Relaxed structures: WMoS2Se2

In WMoS2Se2, one W atom in 4 was replaced by Nb or Ta. All runs used one cell of 24 atoms, in which the atoms and the lattice relaxed.

Nb substituting for W in WMoS2Se2 (P-6m2), 1 in 4, relaxed in PBE+D3(BJ) (VASP):
{"group": "P-6m2", "cell": {"a": 6.463, "c": 12.35}, "sites": [["Mo", "1f", "2/3", "1/3", 0.5], ["Mo", "3k", 0.1667, 0.3334, 0.5], ["Nb", "1a", 0, 0, 0], ["S", "2g", 0, 0, 0.3755], ["S", "6n", 0.5, 0, 0.3755], ["Se", "2i", "2/3", "1/3", 0.137], ["Se", "6n", 0.1682, 0.3364, 0.1397], ["W", "3j", 0.0023, 0.5011, 0]]}

Ta substituting for W in WMoS2Se2 (P-6m2), 1 in 4, relaxed in PBE+D3(BJ) (VASP):
{"group": "P-6m2", "cell": {"a": 6.465, "c": 12.357}, "sites": [["Mo", "1f", "2/3", "1/3", 0.5], ["Mo", "3k", 0.1667, 0.3334, 0.5], ["S", "2g", 0, 0, 0.3756], ["S", "6n", 0.5, 0, 0.3756], ["Se", "2i", "2/3", "1/3", 0.1378], ["Se", "6n", 0.1683, 0.3366, 0.1394], ["Ta", "1a", 0, 0, 0], ["W", "3j", 0.0001, 0.5, 0]]}
